Ca3ZrTi2F18 (Immm)

This crystal was modelled from CaTiF6 (R-3m) by replacing 33.3% of the Ti by Zr in an ordered pattern.

We optimised the atoms and lattice with plane-wave r2SCAN in VASP, keeping the symmetry. We then ran the hybrid HSE06 (Quantum ESPRESSO) on the result. For comparison we relaxed it with PBEsol (GPAW).

Computing times, on virtual CPUs of a shared Intel Xeon server
Method | k-points | One run
r2SCAN (VASP) | 4×4×4 | not given
PBEsol (GPAW) | 4×4×4 | not given
rSCAN (Quantum ESPRESSO) | 4×4×4 | 8.6 min on 16 CPUs
M11-L (VASP) | 4×4×4 | not given
HSE06 (Quantum ESPRESSO) | 2×2×2 | 36 min on 16 CPUs
DD-r2SCANH (VASP) | 2×2×2 | not given
One run is the wall time to compute the 24-atom cell from scratch, at fixed geometry with those k-points, plus any analysis of its bands, orbitals and charges, which differs between methods. One run of DD-r2SCANH (VASP) leaves out the run for its permittivity.

Optical values are for the mean permittivity over polarisations, from direct transitions, broadened by 0.1 eV or more, and lack excitons, local fields and phonons. They have a k-mesh of their own (6×6×6), which can leave them a few per cent off. For HSE06 they come from the transitions of r2SCAN, all moved by the difference between the direct gaps, which can jump by a few tenths of an eV where that gap changes its k-point or its bands. The onset of absorption is not the band gap. In tests on known crystals, it was typically 23% too low in PBEsol and 8% too low in r2SCAN, but 9% too high with the hybrid HSE06.

data_Ca3ZrTi2F18
_symmetry_space_group_name_H-M 'Immm'
_symmetry_Int_Tables_number 71
_cell_length_a 5.907
_cell_length_b 8.368
_cell_length_c 17.716
_cell_angle_alpha 90
_cell_angle_beta 90
_cell_angle_gamma 90
loop_
_atom_site_label
_atom_site_fract_x
_atom_site_fract_y
_atom_site_fract_z
F1 0.2605 0 0.4191
F2 0.2752 0 0.0898
F3 0.2746 0 0.2393
F4 0 0.2611 0
F5 0 0.275 0.3338
Ca1 0 0 0
Ca2 0 0 0.3275
Zr1 0 0.5 0
Ti1 0.5 0 0.1644

Band gap (eV): r2SCAN gives 5.39, HSE06 gives 7.11, PBEsol gives 4.90
Formation energy (eV/atom): r2SCAN gives −3.990, PBEsol gives −3.705
Volume per atom (Å³): r2SCAN gives 18.24, PBEsol gives 18.02
Onset of strong absorption (10 per μm), in eV: r2SCAN gives 5.80, HSE06 gives 7.50, PBEsol gives 5.33

In r2SCAN the gap is direct in this ordered cell; the valence edge is mainly F p; the conduction edge is mainly Ti d. The hybrid DD-r2SCANH in the program VASP disagrees on the band gap, giving 10.95 eV. mBJ in the program VASP has no result, as it failed a test of convergence.

At 0 K, the machine-learned potential PET-MAD-S 1.6 finds it unstable, with imaginary vibration at the zone centre (down to 34i cm⁻¹). Its r2SCAN energy of mixing from CaTiF6 and CaZrF6 in the Fm-3m structure is +3 meV/atom.